Relaxed structures: HfWSi2C4

In HfWSi2C4, every Hf atom was replaced by V, Nb, Mo or Ta. Each began in the structure of HfWSi2C4, and the atoms and the lattice relaxed within its symmetry.

HfWSi2C4 (P3m1), relaxed in AM05 (VASP):
{"group": "P3m1", "cell": {"a": 3.188, "c": 11.019}, "sites": [["C", "1a", 0, 0, 0.7651], ["C", "1b", "1/3", "2/3", 0.0243], ["C", "1b", "1/3", "2/3", 0.4734], ["C", "1c", "2/3", "1/3", 0.2488], ["Hf", "1b", "1/3", "2/3", 0.6757], ["Si", "1b", "1/3", "2/3", 0.1987], ["Si", "1c", "2/3", "1/3", 0.425], ["W", "1a", 0, 0, 0.941]]}

HfWSi2C4 (P3m1), relaxed in MS-PBEl (VASP):
{"group": "P3m1", "cell": {"a": 3.206, "c": 11.08}, "sites": [["C", "1a", 0, 0, 0.7653], ["C", "1b", "1/3", "2/3", 0.0243], ["C", "1b", "1/3", "2/3", 0.4734], ["C", "1c", "2/3", "1/3", 0.2487], ["Hf", "1b", "1/3", "2/3", 0.6764], ["Si", "1b", "1/3", "2/3", 0.1983], ["Si", "1c", "2/3", "1/3", 0.4248], ["W", "1a", 0, 0, 0.9408]]}

HfWSi2C4 (P3m1), relaxed in HSE06 (our DFT code):
{"group": "P3m1", "cell": {"a": 3.204, "c": 10.996}, "sites": [["C", "1a", 0, 0, 0.7667], ["C", "1b", "1/3", "2/3", 0.0225], ["C", "1b", "1/3", "2/3", 0.4728], ["C", "1c", "2/3", "1/3", 0.2479], ["Hf", "1b", "1/3", "2/3", 0.6773], ["Si", "1b", "1/3", "2/3", 0.1983], ["Si", "1c", "2/3", "1/3", 0.4243], ["W", "1a", 0, 0, 0.9422]]}

HfWSi2C4 (P3m1), relaxed in BLYP (SIESTA):
{"group": "P3m1", "cell": {"a": 3.271, "c": 11.217}, "sites": [["C", "1a", 0, 0, 0.7651], ["C", "1b", "1/3", "2/3", 0.0213], ["C", "1b", "1/3", "2/3", 0.4757], ["C", "1c", "2/3", "1/3", 0.2485], ["Hf", "1b", "1/3", "2/3", 0.6781], ["Si", "1b", "1/3", "2/3", 0.1967], ["Si", "1c", "2/3", "1/3", 0.4252], ["W", "1a", 0, 0, 0.9414]]}

VWSi2C4 (P3m1), relaxed in AM05 (VASP):
{"group": "P3m1", "cell": {"a": 3.089, "c": 10.688}, "sites": [["C", "1a", 0, 0, 0.738], ["C", "1b", "1/3", "2/3", 0.0242], ["C", "1b", "1/3", "2/3", 0.4905], ["C", "1c", "2/3", "1/3", 0.2566], ["Si", "1b", "1/3", "2/3", 0.201], ["Si", "1c", "2/3", "1/3", 0.4366], ["V", "1b", "1/3", "2/3", 0.6786], ["W", "1a", 0, 0, 0.9266]]}

VWSi2C4 (P3m1), relaxed in r2SCAN+SOC (our DFT code):
{"group": "P3m1", "cell": {"a": 3.099, "c": 10.711}, "sites": [["C", "1a", 0, 0, 0.7384], ["C", "1b", "1/3", "2/3", 0.0244], ["C", "1b", "1/3", "2/3", 0.4898], ["C", "1c", "2/3", "1/3", 0.2563], ["Si", "1b", "1/3", "2/3", 0.2008], ["Si", "1c", "2/3", "1/3", 0.4361], ["V", "1b", "1/3", "2/3", 0.6789], ["W", "1a", 0, 0, 0.9274]]}

VWSi2C4 (P3m1), relaxed in MS-PBEl (VASP):
{"group": "P3m1", "cell": {"a": 3.106, "c": 10.767}, "sites": [["C", "1a", 0, 0, 0.7393], ["C", "1b", "1/3", "2/3", 0.025], ["C", "1b", "1/3", "2/3", 0.4891], ["C", "1c", "2/3", "1/3", 0.2563], ["Si", "1b", "1/3", "2/3", 0.2009], ["Si", "1c", "2/3", "1/3", 0.4359], ["V", "1b", "1/3", "2/3", 0.6785], ["W", "1a", 0, 0, 0.9271]]}

VWSi2C4 (P3m1), relaxed in HSE06 (our DFT code):
{"group": "P3m1", "cell": {"a": 3.086, "c": 10.682}, "sites": [["C", "1a", 0, 0, 0.737], ["C", "1b", "1/3", "2/3", 0.0244], ["C", "1b", "1/3", "2/3", 0.4908], ["C", "1c", "2/3", "1/3", 0.257], ["Si", "1b", "1/3", "2/3", 0.2011], ["Si", "1c", "2/3", "1/3", 0.4363], ["V", "1b", "1/3", "2/3", 0.6788], ["W", "1a", 0, 0, 0.9267]]}

VWSi2C4 (P3m1), relaxed in BLYP (SIESTA):
{"group": "P3m1", "cell": {"a": 3.165, "c": 10.894}, "sites": [["C", "1a", 0, 0, 0.7396], ["C", "1b", "1/3", "2/3", 0.0222], ["C", "1b", "1/3", "2/3", 0.4905], ["C", "1c", "2/3", "1/3", 0.2554], ["Si", "1b", "1/3", "2/3", 0.1997], ["Si", "1c", "2/3", "1/3", 0.4363], ["V", "1b", "1/3", "2/3", 0.6805], ["W", "1a", 0, 0, 0.9278]]}

NbWSi2C4 (P3m1), relaxed in AM05 (VASP):
{"group": "P3m1", "cell": {"a": 3.131, "c": 11.066}, "sites": [["C", "1a", 0, 0, 0.758], ["C", "1b", "1/3", "2/3", 0.0285], ["C", "1b", "1/3", "2/3", 0.4776], ["C", "1c", "2/3", "1/3", 0.2521], ["Nb", "1b", "1/3", "2/3", 0.6733], ["Si", "1b", "1/3", "2/3", 0.1994], ["Si", "1c", "2/3", "1/3", 0.4262], ["W", "1a", 0, 0, 0.9368]]}

NbWSi2C4 (P3m1), relaxed in MS-PBEl (VASP):
{"group": "P3m1", "cell": {"a": 3.148, "c": 11.098}, "sites": [["C", "1a", 0, 0, 0.7561], ["C", "1b", "1/3", "2/3", 0.0287], ["C", "1b", "1/3", "2/3", 0.4783], ["C", "1c", "2/3", "1/3", 0.2524], ["Nb", "1b", "1/3", "2/3", 0.6745], ["Si", "1b", "1/3", "2/3", 0.1994], ["Si", "1c", "2/3", "1/3", 0.4266], ["W", "1a", 0, 0, 0.936]]}

NbWSi2C4 (P3m1), relaxed in BLYP (SIESTA):
{"group": "P3m1", "cell": {"a": 3.209, "c": 11.246}, "sites": [["C", "1a", 0, 0, 0.7579], ["C", "1b", "1/3", "2/3", 0.026], ["C", "1b", "1/3", "2/3", 0.4794], ["C", "1c", "2/3", "1/3", 0.2515], ["Nb", "1b", "1/3", "2/3", 0.6755], ["Si", "1b", "1/3", "2/3", 0.198], ["Si", "1c", "2/3", "1/3", 0.4267], ["W", "1a", 0, 0, 0.9371]]}

MoWSi2C4 (P3m1), relaxed in AM05 (VASP):
{"group": "P3m1", "cell": {"a": 3.08, "c": 11.04}, "sites": [["C", "1a", 0, 0, 0.7553], ["C", "1b", "1/3", "2/3", 0.0289], ["C", "1b", "1/3", "2/3", 0.4817], ["C", "1c", "2/3", "1/3", 0.2534], ["Mo", "1b", "1/3", "2/3", 0.6715], ["Si", "1b", "1/3", "2/3", 0.1997], ["Si", "1c", "2/3", "1/3", 0.4278], ["W", "1a", 0, 0, 0.9337]]}

MoWSi2C4 (P3m1), relaxed in r2SCAN+SOC (our DFT code):
{"group": "P3m1", "cell": {"a": 3.097, "c": 11.059}, "sites": [["C", "1a", 0, 0, 0.7567], ["C", "1b", "1/3", "2/3", 0.0286], ["C", "1b", "1/3", "2/3", 0.4803], ["C", "1c", "2/3", "1/3", 0.2526], ["Mo", "1b", "1/3", "2/3", 0.6723], ["Si", "1b", "1/3", "2/3", 0.1995], ["Si", "1c", "2/3", "1/3", 0.4273], ["W", "1a", 0, 0, 0.9348]]}

MoWSi2C4 (P3m1), relaxed in MS-PBEl (VASP):
{"group": "P3m1", "cell": {"a": 3.097, "c": 11.118}, "sites": [["C", "1a", 0, 0, 0.7566], ["C", "1b", "1/3", "2/3", 0.0295], ["C", "1b", "1/3", "2/3", 0.48], ["C", "1c", "2/3", "1/3", 0.2529], ["Mo", "1b", "1/3", "2/3", 0.6715], ["Si", "1b", "1/3", "2/3", 0.1997], ["Si", "1c", "2/3", "1/3", 0.4275], ["W", "1a", 0, 0, 0.9342]]}

MoWSi2C4 (P3m1), relaxed in HSE06 (our DFT code):
{"group": "P3m1", "cell": {"a": 3.085, "c": 11.02}, "sites": [["C", "1a", 0, 0, 0.7559], ["C", "1b", "1/3", "2/3", 0.0282], ["C", "1b", "1/3", "2/3", 0.4812], ["C", "1c", "2/3", "1/3", 0.2528], ["Mo", "1b", "1/3", "2/3", 0.6725], ["Si", "1b", "1/3", "2/3", 0.1999], ["Si", "1c", "2/3", "1/3", 0.4277], ["W", "1a", 0, 0, 0.9337]]}

MoWSi2C4 (P3m1), relaxed in BLYP (SIESTA):
{"group": "P3m1", "cell": {"a": 3.163, "c": 11.24}, "sites": [["C", "1a", 0, 0, 0.7574], ["C", "1b", "1/3", "2/3", 0.0265], ["C", "1b", "1/3", "2/3", 0.4813], ["C", "1c", "2/3", "1/3", 0.2521], ["Mo", "1b", "1/3", "2/3", 0.6734], ["Si", "1b", "1/3", "2/3", 0.1985], ["Si", "1c", "2/3", "1/3", 0.4278], ["W", "1a", 0, 0, 0.9351]]}

TaWSi2C4 (P3m1), relaxed in AM05 (VASP):
{"group": "P3m1", "cell": {"a": 3.134, "c": 11.022}, "sites": [["C", "1a", 0, 0, 0.7546], ["C", "1b", "1/3", "2/3", 0.0281], ["C", "1b", "1/3", "2/3", 0.4795], ["C", "1c", "2/3", "1/3", 0.2529], ["Si", "1b", "1/3", "2/3", 0.1995], ["Si", "1c", "2/3", "1/3", 0.4272], ["Ta", "1b", "1/3", "2/3", 0.674], ["W", "1a", 0, 0, 0.9361]]}

TaWSi2C4 (P3m1), relaxed in r2SCAN+SOC (our DFT code):
{"group": "P3m1", "cell": {"a": 3.148, "c": 11.033}, "sites": [["C", "1a", 0, 0, 0.7547], ["C", "1b", "1/3", "2/3", 0.028], ["C", "1b", "1/3", "2/3", 0.4793], ["C", "1c", "2/3", "1/3", 0.2526], ["Si", "1b", "1/3", "2/3", 0.1992], ["Si", "1c", "2/3", "1/3", 0.4268], ["Ta", "1b", "1/3", "2/3", 0.6748], ["W", "1a", 0, 0, 0.9366]]}

TaWSi2C4 (P3m1), relaxed in MS-PBEl (VASP):
{"group": "P3m1", "cell": {"a": 3.151, "c": 11.081}, "sites": [["C", "1a", 0, 0, 0.7544], ["C", "1b", "1/3", "2/3", 0.0286], ["C", "1b", "1/3", "2/3", 0.4792], ["C", "1c", "2/3", "1/3", 0.2528], ["Si", "1b", "1/3", "2/3", 0.1994], ["Si", "1c", "2/3", "1/3", 0.427], ["Ta", "1b", "1/3", "2/3", 0.6745], ["W", "1a", 0, 0, 0.936]]}

TaWSi2C4 (P3m1), relaxed in HSE06 (our DFT code):
{"group": "P3m1", "cell": {"a": 3.144, "c": 11.004}, "sites": [["C", "1a", 0, 0, 0.7546], ["C", "1b", "1/3", "2/3", 0.0276], ["C", "1b", "1/3", "2/3", 0.4795], ["C", "1c", "2/3", "1/3", 0.2527], ["Si", "1b", "1/3", "2/3", 0.1994], ["Si", "1c", "2/3", "1/3", 0.4268], ["Ta", "1b", "1/3", "2/3", 0.6751], ["W", "1a", 0, 0, 0.9363]]}

TaWSi2C4 (P3m1), relaxed in BLYP (SIESTA):
{"group": "P3m1", "cell": {"a": 3.213, "c": 11.207}, "sites": [["C", "1a", 0, 0, 0.7541], ["C", "1b", "1/3", "2/3", 0.026], ["C", "1b", "1/3", "2/3", 0.4813], ["C", "1c", "2/3", "1/3", 0.2524], ["Si", "1b", "1/3", "2/3", 0.1982], ["Si", "1c", "2/3", "1/3", 0.4275], ["Ta", "1b", "1/3", "2/3", 0.676], ["W", "1a", 0, 0, 0.9365]]}

VWSi2C4 (P3m1), held on the lattice of HfWSi2C4, relaxed in r2SCAN (our DFT code):
{"group": "P3m1", "cell": {"a": 3.207, "c": 11.024}, "sites": [["C", "1a", 0, 0, 0.7409], ["C", "1b", "1/3", "2/3", 0.0201], ["C", "1b", "1/3", "2/3", 0.4906], ["C", "1c", "2/3", "1/3", 0.2544], ["Si", "1b", "1/3", "2/3", 0.1989], ["Si", "1c", "2/3", "1/3", 0.4365], ["V", "1b", "1/3", "2/3", 0.6827], ["W", "1a", 0, 0, 0.9278]]}

VWSi2C4 (P3m1), held on the lattice of HfWSi2C4, relaxed in PBEsol (our DFT code):
{"group": "P3m1", "cell": {"a": 3.189, "c": 11.025}, "sites": [["C", "1a", 0, 0, 0.7406], ["C", "1b", "1/3", "2/3", 0.02], ["C", "1b", "1/3", "2/3", 0.4916], ["C", "1c", "2/3", "1/3", 0.2548], ["Si", "1b", "1/3", "2/3", 0.199], ["Si", "1c", "2/3", "1/3", 0.437], ["V", "1b", "1/3", "2/3", 0.6822], ["W", "1a", 0, 0, 0.9269]]}

VWSi2C4 (P3m1), held on the lattice of HfWSi2C4, relaxed in AM05 (VASP):
{"group": "P3m1", "cell": {"a": 3.188, "c": 11.018}, "sites": [["C", "1a", 0, 0, 0.7408], ["C", "1b", "1/3", "2/3", 0.0201], ["C", "1b", "1/3", "2/3", 0.4913], ["C", "1c", "2/3", "1/3", 0.2548], ["Si", "1b", "1/3", "2/3", 0.1991], ["Si", "1c", "2/3", "1/3", 0.4369], ["V", "1b", "1/3", "2/3", 0.6821], ["W", "1a", 0, 0, 0.927]]}

VWSi2C4 (P3m1), held on the lattice of HfWSi2C4, relaxed in r2SCAN+SOC (our DFT code):
{"group": "P3m1", "cell": {"a": 3.205, "c": 11.022}, "sites": [["C", "1a", 0, 0, 0.7408], ["C", "1b", "1/3", "2/3", 0.0202], ["C", "1b", "1/3", "2/3", 0.4905], ["C", "1c", "2/3", "1/3", 0.2544], ["Si", "1b", "1/3", "2/3", 0.1989], ["Si", "1c", "2/3", "1/3", 0.4364], ["V", "1b", "1/3", "2/3", 0.6827], ["W", "1a", 0, 0, 0.9279]]}

VWSi2C4 (P3m1), held on the lattice of HfWSi2C4, relaxed in MS-PBEl (VASP):
{"group": "P3m1", "cell": {"a": 3.206, "c": 11.079}, "sites": [["C", "1a", 0, 0, 0.7418], ["C", "1b", "1/3", "2/3", 0.0217], ["C", "1b", "1/3", "2/3", 0.4896], ["C", "1c", "2/3", "1/3", 0.2548], ["Si", "1b", "1/3", "2/3", 0.1994], ["Si", "1c", "2/3", "1/3", 0.436], ["V", "1b", "1/3", "2/3", 0.6811], ["W", "1a", 0, 0, 0.9276]]}

VWSi2C4 (P3m1), held on the lattice of HfWSi2C4, relaxed in HSE06 (our DFT code):
{"group": "P3m1", "cell": {"a": 3.204, "c": 10.995}, "sites": [["C", "1a", 0, 0, 0.7383], ["C", "1b", "1/3", "2/3", 0.0198], ["C", "1b", "1/3", "2/3", 0.4917], ["C", "1c", "2/3", "1/3", 0.2552], ["Si", "1b", "1/3", "2/3", 0.1994], ["Si", "1c", "2/3", "1/3", 0.4371], ["V", "1b", "1/3", "2/3", 0.6834], ["W", "1a", 0, 0, 0.9271]]}

VWSi2C4 (P3m1), held on the lattice of HfWSi2C4, relaxed in BLYP (SIESTA):
{"group": "P3m1", "cell": {"a": 3.271, "c": 11.218}, "sites": [["C", "1a", 0, 0, 0.7424], ["C", "1b", "1/3", "2/3", 0.0171], ["C", "1b", "1/3", "2/3", 0.4917], ["C", "1c", "2/3", "1/3", 0.2535], ["Si", "1b", "1/3", "2/3", 0.1977], ["Si", "1c", "2/3", "1/3", 0.4371], ["V", "1b", "1/3", "2/3", 0.6845], ["W", "1a", 0, 0, 0.9281]]}
